Crystal record: Cd2ZnHg3S3Se3 (Cm)

This crystal was modelled from Cd2Hg4S3Se3 (Cm; itself made from HgS by substitution) by replacing 25% of the Hg by Zn in an ordered pattern.

VASP relaxed the cell in r2SCAN, with PBE PAW potentials (S, Zn, Se, Cd, Hg), a 450 eV cutoff, Gaussian smearing of 0.02 eV. That geometry also served for the hybrid HSE06 (VASP). A copy was also relaxed with PBEsol (VASP).

Computing times, on virtual CPUs of a shared Intel Xeon server
Method | k-points | One run
r2SCAN (VASP) | 6×3×6 | 3.9 min on 8 CPUs
PBEsol (VASP) | 6×3×6 | 4 min on 2 CPUs
HSE06 (VASP) | 4×2×4 | 9.6 min on 16 CPUs
SOGGA11-X (VASP) | 4×2×4 | 12 min on 16 CPUs
One run is the wall time to compute the 12-atom cell from scratch, at fixed geometry with those k-points, plus any analysis of its bands, orbitals and charges, which differs between methods.

Spin-orbit coupling is left out of the properties listed below, though the crystal holds Hg. The formation energy's elemental references include the S8 molecule. Optical values are for the mean permittivity over polarisations, from direct transitions, broadened by 0.1 eV or more, and lack excitons, local fields and phonons. They have a k-mesh of their own (8×4×8), which can leave them a few per cent off. For HSE06 they come from the transitions of r2SCAN, all moved by the difference between the direct gaps, which can jump by a few tenths of an eV where that gap changes its k-point or its bands. The onset of absorption is not the band gap. In tests on known crystals, it was typically 23% too low in PBEsol and 8% too low in r2SCAN, but 9% too high with the hybrid HSE06.

The crystal is monoclinic (Cm). Its primitive cell in extended XYZ format, in Å:
12
Lattice="0 -4.1881 0 -8.4632 0 0.009 2.1276 2.094 -8.9256" pbc="T T T"
S -6.384 0 -4.404
S -2.055 0 -4.538
S -0.009 -2.094 -1.315
Se -4.197 -2.094 -1.558
Se -4.395 -2.094 -7.473
Se 0.164 -2.094 -7.546
Cd -4.271 0 -5.836
Cd 0.068 0 -5.956
Zn -0.003 0 -0.103
Hg -6.466 -2.094 -2.911
Hg -1.971 -2.094 -3.011
Hg -2.146 -2.094 -8.856

Its r2SCAN energy of mixing from Cd2Hg4S3Se3 and Cd2Zn4S3Se3 in the Cm structure is +13 meV/atom.

Method | Band gap (eV) | Formation energy (eV/atom) | Volume per atom (Å³) | Onset of strong absorption (10 per μm), in eV
r2SCAN | 0.30 | −0.495 | 26.36 | 2.09
HSE06 | 0.84 | n/a | n/a | 2.45
PBEsol | 0.00 | −0.390 | 25.78 | n/a

In r2SCAN the gap is direct. SOGGA11-X typically makes a semiconductor's gap 1.6 eV too wide. The hybrid SOGGA11-X in the program VASP disagrees on the band gap, giving 2.50 eV.